Relaxed structures: InGaAlN3

Films of InGaAlN3 with (11-20) faces were cut to different thicknesses. Each has the bulk's composition, and bare surfaces. Indices refer to the conventional cell of the ordered crystal (P3m1). The in-plane lattice was held at the bulk's, and all atoms relaxed.

The (11-20) surface of InGaAlN3 (P3m1), 4.9 Å film, relaxed in PBE (VASP):
18
Lattice="8.1602 0 0 0 5.7017 0 0 0 16.2919" pbc="T T F"
N 6.385 2.833 6.294
N 3.292 0.865 6.485
In 5.378 1.041 6.465
N 0.688 4.661 6.627
Ga 2.523 4.883 6.736
Al 8.135 2.989 6.752
N 0.672 1.834 8.146
Ga 2.681 1.833 8.146
N 3.354 3.689 8.146
In 5.519 3.741 8.146
Al 0.048 5.676 8.146
N 6.327 5.696 8.146
Al 8.135 2.989 9.54
Ga 2.523 4.883 9.556
N 0.688 4.661 9.664
N 3.292 0.865 9.807
In 5.378 1.041 9.827
N 6.385 2.833 9.998

The (11-20) surface of InGaAlN3 (P3m1), 6.6 Å film, relaxed in PBE (VASP):
24
Lattice="8.1602 0 0 0 5.7017 0 0 0 17.9378" pbc="T T F"
N 6.391 2.855 6.25
N 3.299 0.853 6.519
In 5.382 1.066 6.47
N 0.691 4.659 6.708
Al 8.115 3.001 6.82
Ga 2.521 4.883 6.829
In 5.481 3.771 8.016
Al 0.044 0.004 8.118
N 6.327 0.013 8.104
Ga 2.652 1.846 8.08
N 0.655 1.856 8.148
N 3.323 3.701 8.151
N 3.323 0.85 9.787
Al 0.044 2.855 9.819
N 6.327 2.864 9.834
N 0.655 4.707 9.79
In 5.481 0.92 9.922
Ga 2.652 4.697 9.858
Al 8.115 0.15 11.118
Ga 2.521 2.032 11.108
N 0.691 1.808 11.23
N 3.299 3.704 11.419
In 5.382 3.917 11.468
N 6.391 0.004 11.688

The (11-20) surface of InGaAlN3 (P3m1), 8.2 Å film, relaxed in PBE (VASP):
30
Lattice="8.1602 0 0 0 5.7017 0 0 0 19.5837" pbc="T T F"
N 6.407 2.855 6.225
In 5.37 1.082 6.418
N 3.287 0.879 6.53
N 0.691 4.658 6.725
Al 8.12 2.997 6.833
Ga 2.514 4.906 6.827
N 6.323 0.014 8.04
In 5.49 3.769 7.999
Ga 2.651 1.852 8.134
N 0.653 1.857 8.19
N 3.326 3.715 8.161
Al 0.041 5.694 8.16
N 3.266 0.894 9.792
In 5.451 0.917 9.792
Al 0.062 2.85 9.792
N 6.338 2.865 9.792
N 0.628 4.74 9.792
Ga 2.632 4.703 9.792
N 0.653 1.857 11.393
N 3.326 3.715 11.422
Al 0.041 5.694 11.423
N 6.323 0.014 11.544
Ga 2.651 1.852 11.45
In 5.49 3.769 11.585
Al 8.12 2.997 12.75
Ga 2.514 4.906 12.756
N 0.691 4.658 12.859
N 3.287 0.879 13.054
In 5.37 1.082 13.166
N 6.407 2.855 13.359

The (11-20) surface of InGaAlN3 (P3m1), 9.9 Å film, relaxed in PBE (VASP):
36
Lattice="8.1602 0 0 0 5.7017 0 0 0 21.2296" pbc="T T F"
N 6.42 2.853 6.2
In 5.374 1.087 6.406
N 3.289 0.885 6.545
Al 8.121 2.995 6.848
N 0.69 4.657 6.755
Ga 2.512 4.914 6.848
In 5.479 3.781 7.949
N 6.323 0.016 8.024
Ga 2.648 1.864 8.139
N 0.653 1.858 8.207
N 3.323 3.724 8.174
Al 0.038 5.699 8.178
N 6.334 2.867 9.73
N 3.27 0.895 9.801
In 5.457 0.922 9.776
Al 0.055 2.851 9.825
N 0.63 4.739 9.829
Ga 2.626 4.708 9.832
Al 0.055 0 11.404
N 0.63 1.889 11.401
Ga 2.626 1.857 11.397
N 3.27 3.746 11.428
N 6.334 0.016 11.499
In 5.457 3.773 11.453
N 0.653 4.709 13.023
N 3.323 0.873 13.055
Al 0.038 2.848 13.051
Ga 2.648 4.715 13.091
N 6.323 2.867 13.205
In 5.479 0.93 13.281
Al 8.121 0.144 14.381
Ga 2.512 2.063 14.381
N 0.69 1.806 14.475
N 3.289 3.736 14.684
In 5.374 3.938 14.824
N 6.42 0.002 15.029
